Relaxed structures: TaAsBr

In TaAsBr at 1 GPa, every As atom was replaced by N, Sb or Bi. Each began in the structure of TaAsBr, and the atoms and the lattice relaxed at 1 GPa within its symmetry.

TaAsBr (R3m), at 1 GPa, relaxed in rev-vdW-DF2 (VASP):
{"group": "R3m", "cell": {"a": 3.182, "c": 42.806}, "sites": [["As", "3a", 0, 0, 0.5365], ["As", "3a", 0, 0, 0.6295], ["Br", "3a", 0, 0, 0.3721], ["Br", "3a", 0, 0, 0.7956], ["Ta", "3a", 0, 0, 0.0839], ["Ta", "3a", 0, 0, 0.9163]]}

TaNBr (R3m), at 1 GPa, relaxed in rev-vdW-DF2 (VASP):
{"group": "R3m", "cell": {"a": 3.165, "c": 32.896}, "sites": [["Br", "3a", 0, 0, 0.1896], ["Br", "3a", 0, 0, 0.6398], ["N", "3a", 0, 0, 0.3859], ["N", "3a", 0, 0, 0.4528], ["Ta", "3a", 0, 0, 0.0834], ["Ta", "3a", 0, 0, 0.9145]]}

TaSbBr (R3m), at 1 GPa, relaxed in rev-vdW-DF2 (VASP):
{"group": "R3m", "cell": {"a": 3.251, "c": 45.394}, "sites": [["Br", "3a", 0, 0, 0.2075], ["Br", "3a", 0, 0, 0.6248], ["Sb", "3a", 0, 0, 0.3678], ["Sb", "3a", 0, 0, 0.4661], ["Ta", "3a", 0, 0, 0.0836], ["Ta", "3a", 0, 0, 0.9161]]}

TaBiBr (R3m), at 1 GPa, relaxed in rev-vdW-DF2 (VASP):
{"group": "R3m", "cell": {"a": 3.29, "c": 46.331}, "sites": [["Bi", "3a", 0, 0, 0.5324], ["Bi", "3a", 0, 0, 0.6338], ["Br", "3a", 0, 0, 0.3762], ["Br", "3a", 0, 0, 0.7914], ["Ta", "3a", 0, 0, 0.0838], ["Ta", "3a", 0, 0, 0.9164]]}
